Relaxed structures: C4H10Br2CuN10

Hydrostatic pressure was applied to C4H10Br2CuN10. The atoms and the lattice relaxed at each pressure.

C4H10Br2CuN10 (P-1), spin-polarized, relaxed in r2SCAN+D3(BJ):
{"group": "P-1", "cell": {"a": 5.169, "b": 6.413, "c": 9.029, "alpha": 99.53, "beta": 102.98, "gamma": 90.3}, "sites": [["Br", "2i", 0.011, 0.6637, 0.8233], ["C", "2i", 0.3167, 0.7443, 0.5305], ["C", "2i", 0.4675, 0.7905, 0.1809], ["Cu", "1a", 0, 0, 0], ["H", "2i", 0.1797, 0.8521, 0.5745], ["H", "2i", 0.2394, 0.5817, 0.5135], ["H", "2i", 0.2548, 0.3481, 0.917], ["H", "2i", 0.4876, 0.24, 0.3917], ["H", "2i", 0.4915, 0.7443, 0.9619], ["N", "2i", 0.1564, 0.8877, 0.2991], ["N", "2i", 0.2334, 0.8886, 0.1688], ["N", "2i", 0.3415, 0.7938, 0.3833], ["N", "2i", 0.39, 0.2338, 0.9299], ["N", "2i", 0.4594, 0.2703, 0.682]]}

C4H10Br2CuN10 (P-1), spin-polarized, relaxed in rVV10:
{"group": "P-1", "cell": {"a": 5.188, "b": 6.494, "c": 9.061, "alpha": 80.29, "beta": 76.62, "gamma": 89.6}, "sites": [["Br", "2i", 0.007, 0.6581, 0.1805], ["C", "2i", 0.3183, 0.7456, 0.4644], ["C", "2i", 0.4662, 0.7882, 0.8169], ["Cu", "1a", 0, 0, 0], ["H", "2i", 0.1828, 0.8554, 0.4195], ["H", "2i", 0.2385, 0.5851, 0.4818], ["H", "2i", 0.2546, 0.3519, 0.0845], ["H", "2i", 0.4841, 0.2422, 0.6132], ["H", "2i", 0.4878, 0.7407, 0.0377], ["N", "2i", 0.1541, 0.8891, 0.6979], ["N", "2i", 0.2309, 0.8879, 0.8293], ["N", "2i", 0.342, 0.7944, 0.6126], ["N", "2i", 0.3924, 0.2379, 0.0714], ["N", "2i", 0.4582, 0.272, 0.3213]]}

C4H10Br2CuN10 (P-1), spin-polarized, relaxed in r2SCAN+rVV10:
{"group": "P-1", "cell": {"a": 5.139, "b": 6.379, "c": 9.019, "alpha": 99.46, "beta": 102.87, "gamma": 90.72}, "sites": [["Br", "2i", 0.0125, 0.6622, 0.8226], ["C", "2i", 0.3171, 0.7435, 0.5303], ["C", "2i", 0.47, 0.7918, 0.1808], ["Cu", "1a", 0, 0, 0], ["H", "2i", 0.1792, 0.8512, 0.5743], ["H", "2i", 0.2383, 0.5795, 0.5124], ["H", "2i", 0.2526, 0.3481, 0.9178], ["H", "2i", 0.4862, 0.2406, 0.3915], ["H", "2i", 0.4927, 0.7445, 0.9612], ["N", "2i", 0.1577, 0.8883, 0.2991], ["N", "2i", 0.2351, 0.8897, 0.1687], ["N", "2i", 0.3435, 0.7945, 0.3833], ["N", "2i", 0.3871, 0.2326, 0.9306], ["N", "2i", 0.4564, 0.2691, 0.682]]}

C4H10Br2CuN10 (P-1), spin-polarized, relaxed in HSE06+D3(BJ):
{"group": "P-1", "cell": {"a": 5.162, "b": 6.464, "c": 9.054, "alpha": 98.7, "beta": 102.79, "gamma": 90.29}, "sites": [["Br", "2i", 0.0131, 0.6703, 0.8256], ["C", "2i", 0.3171, 0.7425, 0.5297], ["C", "2i", 0.4668, 0.7874, 0.1814], ["Cu", "1a", 0, 0, 0], ["H", "2i", 0.1804, 0.8497, 0.573], ["H", "2i", 0.2405, 0.582, 0.5162], ["H", "2i", 0.2576, 0.3517, 0.9162], ["H", "2i", 0.4869, 0.2415, 0.3937], ["H", "2i", 0.489, 0.7412, 0.9637], ["N", "2i", 0.1583, 0.884, 0.2987], ["N", "2i", 0.2344, 0.8858, 0.1697], ["N", "2i", 0.3402, 0.7895, 0.3821], ["N", "2i", 0.3915, 0.2374, 0.9293], ["N", "2i", 0.4622, 0.2741, 0.6826]]}

C4H10Br2CuN10 (P-1), at 2 GPa, spin-polarized, relaxed in r2SCAN+D3(BJ):
{"group": "P-1", "cell": {"a": 4.986, "b": 6.206, "c": 8.877, "alpha": 99.6, "beta": 102.89, "gamma": 92.03}, "sites": [["Br", "2i", 0.0131, 0.6559, 0.8188], ["C", "2i", 0.3171, 0.738, 0.5349], ["C", "2i", 0.4798, 0.7914, 0.1824], ["Cu", "1a", 0, 0, 0], ["H", "2i", 0.1785, 0.8489, 0.5799], ["H", "2i", 0.2282, 0.57, 0.5127], ["H", "2i", 0.2443, 0.3553, 0.9207], ["H", "2i", 0.4818, 0.2496, 0.3844], ["H", "2i", 0.494, 0.74, 0.9587], ["N", "2i", 0.1626, 0.8918, 0.3038], ["N", "2i", 0.2423, 0.8931, 0.1715], ["N", "2i", 0.3504, 0.7941, 0.3882], ["N", "2i", 0.3774, 0.2349, 0.9323], ["N", "2i", 0.4462, 0.2719, 0.6788]]}

C4H10Br2CuN10 (P-1), at 2 GPa, spin-polarized, relaxed in rVV10:
{"group": "P-1", "cell": {"a": 5.01, "b": 6.296, "c": 8.913, "alpha": 99.8, "beta": 103.23, "gamma": 91.34}, "sites": [["Br", "2i", 0.0077, 0.6513, 0.8161], ["C", "2i", 0.3166, 0.7402, 0.5399], ["C", "2i", 0.4773, 0.7901, 0.185], ["Cu", "1a", 0, 0, 0], ["H", "2i", 0.1784, 0.8519, 0.5854], ["H", "2i", 0.2269, 0.5741, 0.5173], ["H", "2i", 0.2452, 0.3571, 0.9189], ["H", "2i", 0.4811, 0.2498, 0.3792], ["H", "2i", 0.4892, 0.7375, 0.9596], ["N", "2i", 0.1586, 0.8931, 0.3069], ["N", "2i", 0.2385, 0.8925, 0.1736], ["N", "2i", 0.3493, 0.7954, 0.3925], ["N", "2i", 0.3811, 0.2377, 0.9306], ["N", "2i", 0.4463, 0.2721, 0.6751]]}

C4H10Br2CuN10 (P-1), at 2 GPa, spin-polarized, relaxed in r2SCAN+rVV10:
{"group": "P-1", "cell": {"a": 4.971, "b": 6.187, "c": 8.869, "alpha": 99.52, "beta": 102.88, "gamma": 92.27}, "sites": [["Br", "2i", 0.013, 0.6547, 0.8186], ["C", "2i", 0.3171, 0.7376, 0.5351], ["C", "2i", 0.4812, 0.7924, 0.1826], ["Cu", "1a", 0, 0, 0], ["H", "2i", 0.1777, 0.8485, 0.5799], ["H", "2i", 0.2274, 0.5685, 0.5123], ["H", "2i", 0.2433, 0.3552, 0.9208], ["H", "2i", 0.4812, 0.2499, 0.3837], ["H", "2i", 0.4941, 0.7402, 0.9585], ["N", "2i", 0.1633, 0.8921, 0.3039], ["N", "2i", 0.2432, 0.8939, 0.1715], ["N", "2i", 0.3515, 0.7946, 0.3885], ["N", "2i", 0.3759, 0.2339, 0.9325], ["N", "2i", 0.4444, 0.271, 0.6784]]}

C4H10Br2CuN10 (P-1), at 2 GPa, spin-polarized, relaxed in HSE06+D3(BJ):
{"group": "P-1", "cell": {"a": 4.962, "b": 6.233, "c": 8.889, "alpha": 98.99, "beta": 102.63, "gamma": 92.17}, "sites": [["Br", "2i", 0.0163, 0.6606, 0.8201], ["C", "2i", 0.3188, 0.7371, 0.534], ["C", "2i", 0.4813, 0.7895, 0.1824], ["Cu", "1a", 0, 0, 0], ["H", "2i", 0.1811, 0.8482, 0.579], ["H", "2i", 0.2289, 0.5706, 0.5147], ["H", "2i", 0.2447, 0.3584, 0.9207], ["H", "2i", 0.479, 0.2506, 0.3865], ["H", "2i", 0.4934, 0.7369, 0.9597], ["N", "2i", 0.1659, 0.8893, 0.3035], ["N", "2i", 0.2451, 0.8916, 0.1722], ["N", "2i", 0.3507, 0.7909, 0.3868], ["N", "2i", 0.3762, 0.2376, 0.9325], ["N", "2i", 0.4469, 0.2747, 0.68]]}

C4H10Br2CuN10 (P-1), at 4 GPa, spin-polarized, relaxed in r2SCAN+D3(BJ):
{"group": "P-1", "cell": {"a": 4.881, "b": 6.09, "c": 8.772, "alpha": 99.81, "beta": 102.93, "gamma": 92.72}, "sites": [["Br", "2i", 0.0128, 0.6511, 0.8162], ["C", "2i", 0.3156, 0.7347, 0.5382], ["C", "2i", 0.4866, 0.7922, 0.184], ["Cu", "1a", 0, 0, 0], ["H", "2i", 0.1735, 0.8464, 0.5829], ["H", "2i", 0.2224, 0.5628, 0.5124], ["H", "2i", 0.2386, 0.3593, 0.9228], ["H", "2i", 0.4809, 0.2538, 0.3784], ["H", "2i", 0.4935, 0.7379, 0.957], ["N", "2i", 0.1649, 0.8946, 0.3071], ["N", "2i", 0.2466, 0.896, 0.1735], ["N", "2i", 0.3547, 0.7948, 0.3919], ["N", "2i", 0.3712, 0.2354, 0.9334], ["N", "2i", 0.4385, 0.2722, 0.6759]]}

C4H10Br2CuN10 (P-1), at 4 GPa, spin-polarized, relaxed in rVV10:
{"group": "P-1", "cell": {"a": 4.909, "b": 6.175, "c": 8.808, "alpha": 100.19, "beta": 103.22, "gamma": 91.91}, "sites": [["Br", "2i", 0.0073, 0.6464, 0.8136], ["C", "2i", 0.3149, 0.7368, 0.5427], ["C", "2i", 0.4835, 0.7907, 0.1862], ["Cu", "1a", 0, 0, 0], ["H", "2i", 0.1731, 0.8496, 0.5881], ["H", "2i", 0.2215, 0.5668, 0.5163], ["H", "2i", 0.2396, 0.3607, 0.9219], ["H", "2i", 0.4806, 0.2539, 0.3737], ["H", "2i", 0.4888, 0.7361, 0.9574], ["N", "2i", 0.1604, 0.8957, 0.3101], ["N", "2i", 0.2421, 0.8949, 0.1755], ["N", "2i", 0.3534, 0.796, 0.396], ["N", "2i", 0.3755, 0.2378, 0.9321], ["N", "2i", 0.4388, 0.2724, 0.6727]]}

C4H10Br2CuN10 (P-1), at 4 GPa, spin-polarized, relaxed in r2SCAN+rVV10:
{"group": "P-1", "cell": {"a": 4.868, "b": 6.073, "c": 8.77, "alpha": 99.75, "beta": 102.91, "gamma": 92.94}, "sites": [["Br", "2i", 0.0129, 0.6501, 0.816], ["C", "2i", 0.3158, 0.7344, 0.5379], ["C", "2i", 0.4877, 0.7928, 0.1839], ["Cu", "1a", 0, 0, 0], ["H", "2i", 0.174, 0.8469, 0.5828], ["H", "2i", 0.2208, 0.5619, 0.5116], ["H", "2i", 0.2378, 0.3595, 0.9233], ["H", "2i", 0.4799, 0.2549, 0.3785], ["H", "2i", 0.4936, 0.7378, 0.9565], ["N", "2i", 0.1658, 0.895, 0.307], ["N", "2i", 0.2475, 0.8967, 0.1733], ["N", "2i", 0.3559, 0.7951, 0.3918], ["N", "2i", 0.37, 0.2348, 0.9339], ["N", "2i", 0.4369, 0.2718, 0.676]]}

C4H10Br2CuN10 (P-1), at 4 GPa, spin-polarized, relaxed in HSE06+D3(BJ):
{"group": "P-1", "cell": {"a": 4.855, "b": 6.102, "c": 8.78, "alpha": 99.2, "beta": 102.69, "gamma": 93.03}, "sites": [["Br", "2i", 0.0152, 0.6548, 0.8175], ["C", "2i", 0.3171, 0.7337, 0.5374], ["C", "2i", 0.488, 0.7908, 0.1841], ["Cu", "1a", 0, 0, 0], ["H", "2i", 0.1763, 0.8459, 0.5823], ["H", "2i", 0.2222, 0.5631, 0.5144], ["H", "2i", 0.239, 0.362, 0.9226], ["H", "2i", 0.4781, 0.2548, 0.3803], ["H", "2i", 0.4927, 0.7347, 0.958], ["N", "2i", 0.1681, 0.8922, 0.3068], ["N", "2i", 0.2493, 0.8946, 0.1743], ["N", "2i", 0.355, 0.7919, 0.3907], ["N", "2i", 0.3701, 0.2377, 0.9336], ["N", "2i", 0.4392, 0.2745, 0.6768]]}

C4H10Br2CuN10 (P-1), at 8 GPa, spin-polarized, relaxed in r2SCAN+D3(BJ):
{"group": "P-1", "cell": {"a": 4.73, "b": 5.924, "c": 8.642, "alpha": 100.12, "beta": 103.01, "gamma": 93.51}, "sites": [["Br", "2i", 0.0143, 0.6457, 0.8124], ["C", "2i", 0.3164, 0.7299, 0.5413], ["C", "2i", 0.4966, 0.792, 0.1848], ["Cu", "1a", 0, 0, 0], ["H", "2i", 0.172, 0.8454, 0.5865], ["H", "2i", 0.2145, 0.5537, 0.5105], ["H", "2i", 0.23, 0.3666, 0.9277], ["H", "2i", 0.4761, 0.2621, 0.3727], ["H", "2i", 0.4922, 0.7339, 0.9531], ["N", "2i", 0.1695, 0.8986, 0.3109], ["N", "2i", 0.2533, 0.8997, 0.1756], ["N", "2i", 0.3627, 0.7947, 0.3958], ["N", "2i", 0.363, 0.2379, 0.9366], ["N", "2i", 0.4262, 0.2747, 0.6735]]}

C4H10Br2CuN10 (P-1), at 8 GPa, spin-polarized, relaxed in rVV10:
{"group": "P-1", "cell": {"a": 4.755, "b": 6.006, "c": 8.684, "alpha": 100.7, "beta": 103.09, "gamma": 92.62}, "sites": [["Br", "2i", 0.0102, 0.6413, 0.81], ["C", "2i", 0.3149, 0.7322, 0.5447], ["C", "2i", 0.4936, 0.7904, 0.1862], ["Cu", "1a", 0, 0, 0], ["H", "2i", 0.1689, 0.8479, 0.5902], ["H", "2i", 0.2148, 0.5573, 0.5136], ["H", "2i", 0.2304, 0.3674, 0.9282], ["H", "2i", 0.477, 0.2605, 0.369], ["H", "2i", 0.4881, 0.733, 0.9531], ["N", "2i", 0.1647, 0.9, 0.3137], ["N", "2i", 0.2488, 0.8989, 0.1774], ["N", "2i", 0.3608, 0.7958, 0.3989], ["N", "2i", 0.367, 0.2397, 0.9361], ["N", "2i", 0.4268, 0.2752, 0.6717]]}

C4H10Br2CuN10 (P-1), at 8 GPa, spin-polarized, relaxed in r2SCAN+rVV10:
{"group": "P-1", "cell": {"a": 4.722, "b": 5.914, "c": 8.645, "alpha": 100.09, "beta": 102.95, "gamma": 93.64}, "sites": [["Br", "2i", 0.0145, 0.6448, 0.8123], ["C", "2i", 0.3156, 0.7296, 0.5406], ["C", "2i", 0.4973, 0.7924, 0.1845], ["Cu", "1a", 0, 0, 0], ["H", "2i", 0.1708, 0.8453, 0.5856], ["H", "2i", 0.2129, 0.5529, 0.5097], ["H", "2i", 0.2297, 0.3669, 0.9281], ["H", "2i", 0.4765, 0.2628, 0.3732], ["H", "2i", 0.4921, 0.7341, 0.9528], ["N", "2i", 0.17, 0.8993, 0.3108], ["N", "2i", 0.2539, 0.9003, 0.1754], ["N", "2i", 0.3622, 0.2374, 0.9369], ["N", "2i", 0.3631, 0.7952, 0.3954], ["N", "2i", 0.4254, 0.2742, 0.6738]]}

C4H10Br2CuN10 (P-1), at 8 GPa, spin-polarized, relaxed in HSE06+D3(BJ):
{"group": "P-1", "cell": {"a": 4.708, "b": 5.935, "c": 8.632, "alpha": 99.9, "beta": 102.79, "gamma": 93.7}, "sites": [["Br", "2i", 0.015, 0.6469, 0.8127], ["C", "2i", 0.3158, 0.7301, 0.541], ["C", "2i", 0.4978, 0.7916, 0.1853], ["Cu", "1a", 0, 0, 0], ["H", "2i", 0.1716, 0.8452, 0.5865], ["H", "2i", 0.2133, 0.5544, 0.5118], ["H", "2i", 0.2301, 0.368, 0.9276], ["H", "2i", 0.4759, 0.2618, 0.3732], ["H", "2i", 0.4915, 0.7314, 0.9538], ["N", "2i", 0.1716, 0.8971, 0.3112], ["N", "2i", 0.2552, 0.899, 0.1767], ["N", "2i", 0.362, 0.7934, 0.3951], ["N", "2i", 0.3622, 0.2392, 0.9367], ["N", "2i", 0.4278, 0.2757, 0.6741]]}
